Relaxed structures: NbPdGa

In NbPdGa, every Ga atom was replaced by Al, Si or Ge. Each began in the structure of NbPdGa, and the atoms and the lattice relaxed within its symmetry.

NbPdGa (I4mm), relaxed in AM05 (Quantum ESPRESSO):
{"group": "I4mm", "cell": {"a": 2.889, "c": 10.896}, "sites": [["Ga", "2a", 0, 0, 0.3301], ["Nb", "2a", 0, 0, 0.0002], ["Pd", "2a", 0, 0, 0.6822]]}

NbPdGa (I4mm), relaxed in r2SCAN+SOC (our DFT code):
{"group": "I4mm", "cell": {"a": 2.907, "c": 11.007}, "sites": [["Ga", "2a", 0, 0, 0.3295], ["Nb", "2a", 0, 0, 0.9999], ["Pd", "2a", 0, 0, 0.6831]]}

NbPdAl (I4mm), relaxed in PBEsol (our DFT code):
{"group": "I4mm", "cell": {"a": 2.875, "c": 11.072}, "sites": [["Al", "2a", 0, 0, 0.3272], ["Nb", "2a", 0, 0, 0.0008], ["Pd", "2a", 0, 0, 0.6844]]}

NbPdAl (I4mm), relaxed in AM05 (Quantum ESPRESSO):
{"group": "I4mm", "cell": {"a": 2.873, "c": 11.064}, "sites": [["Al", "2a", 0, 0, 0.3275], ["Nb", "2a", 0, 0, 0.0009], ["Pd", "2a", 0, 0, 0.6841]]}

NbPdAl (I4mm), relaxed in r2SCAN+SOC (our DFT code):
{"group": "I4mm", "cell": {"a": 2.888, "c": 11.143}, "sites": [["Al", "2a", 0, 0, 0.3267], ["Nb", "2a", 0, 0, 0.0002], ["Pd", "2a", 0, 0, 0.6857]]}

NbPdSi (I4mm), relaxed in PBEsol (our DFT code):
{"group": "I4mm", "cell": {"a": 2.924, "c": 10.32}, "sites": [["Nb", "2a", 0, 0, 0.9946], ["Pd", "2a", 0, 0, 0.6931], ["Si", "2a", 0, 0, 0.3248]]}

NbPdSi (I4mm), relaxed in AM05 (Quantum ESPRESSO):
{"group": "I4mm", "cell": {"a": 2.92, "c": 10.315}, "sites": [["Nb", "2a", 0, 0, 0.9946], ["Pd", "2a", 0, 0, 0.6927], ["Si", "2a", 0, 0, 0.3252]]}

NbPdSi (I4mm), relaxed in r2SCAN+SOC (our DFT code):
{"group": "I4mm", "cell": {"a": 2.936, "c": 10.406}, "sites": [["Nb", "2a", 0, 0, 0.9941], ["Pd", "2a", 0, 0, 0.6946], ["Si", "2a", 0, 0, 0.3238]]}

NbPdGe (I4mm), relaxed in PBEsol (our DFT code):
{"group": "I4mm", "cell": {"a": 2.972, "c": 10.521}, "sites": [["Ge", "2a", 0, 0, 0.328], ["Nb", "2a", 0, 0, 0.0004], ["Pd", "2a", 0, 0, 0.6841]]}

NbPdGe (I4mm), relaxed in AM05 (Quantum ESPRESSO):
{"group": "I4mm", "cell": {"a": 2.967, "c": 10.507}, "sites": [["Ge", "2a", 0, 0, 0.3283], ["Nb", "2a", 0, 0, 0.0002], ["Pd", "2a", 0, 0, 0.684]]}

NbPdGe (I4mm), relaxed in r2SCAN+SOC (our DFT code):
{"group": "I4mm", "cell": {"a": 2.989, "c": 10.6}, "sites": [["Ge", "2a", 0, 0, 0.3271], ["Nb", "2a", 0, 0, 0.0001], ["Pd", "2a", 0, 0, 0.6853]]}

NbPdAl (I4mm), held on the lattice of NbPdGa, relaxed in r2SCAN (our DFT code):
{"group": "I4mm", "cell": {"a": 2.907, "c": 11.009}, "sites": [["Al", "2a", 0, 0, 0.3264], ["Nb", "2a", 0, 0, 0.0001], ["Pd", "2a", 0, 0, 0.686]]}

NbPdAl (I4mm), held on the lattice of NbPdGa, relaxed in PBEsol (our DFT code):
{"group": "I4mm", "cell": {"a": 2.892, "c": 10.922}, "sites": [["Al", "2a", 0, 0, 0.327], ["Nb", "2a", 0, 0, 0.0007], ["Pd", "2a", 0, 0, 0.6848]]}

NbPdAl (I4mm), held on the lattice of NbPdGa, relaxed in AM05 (Quantum ESPRESSO):
{"group": "I4mm", "cell": {"a": 2.889, "c": 10.9}, "sites": [["Al", "2a", 0, 0, 0.3272], ["Nb", "2a", 0, 0, 0.0008], ["Pd", "2a", 0, 0, 0.6845]]}

NbPdAl (I4mm), held on the lattice of NbPdGa, relaxed in r2SCAN+SOC (our DFT code):
{"group": "I4mm", "cell": {"a": 2.907, "c": 11.005}, "sites": [["Al", "2a", 0, 0, 0.3264], ["Nb", "2a", 0, 0, 0.0001], ["Pd", "2a", 0, 0, 0.686]]}
